Relaxed structures: Bi2O2Se

In Bi2O2Se, every Bi atom was replaced by Y or Au. Each began in the structure of Bi2O2Se, and the atoms and the lattice relaxed within its symmetry.

Au2O2Se (I4/mmm), held on the lattice of Bi2O2Se, relaxed in PBEsol (VASP):
{"group": "I4/mmm", "cell": {"a": 3.874, "c": 12.148}, "sites": [["Au", "4e", 0, 0, 0.3281], ["O", "4d", 0, 0.5, 0.25], ["Se", "2a", 0, 0, 0]]}
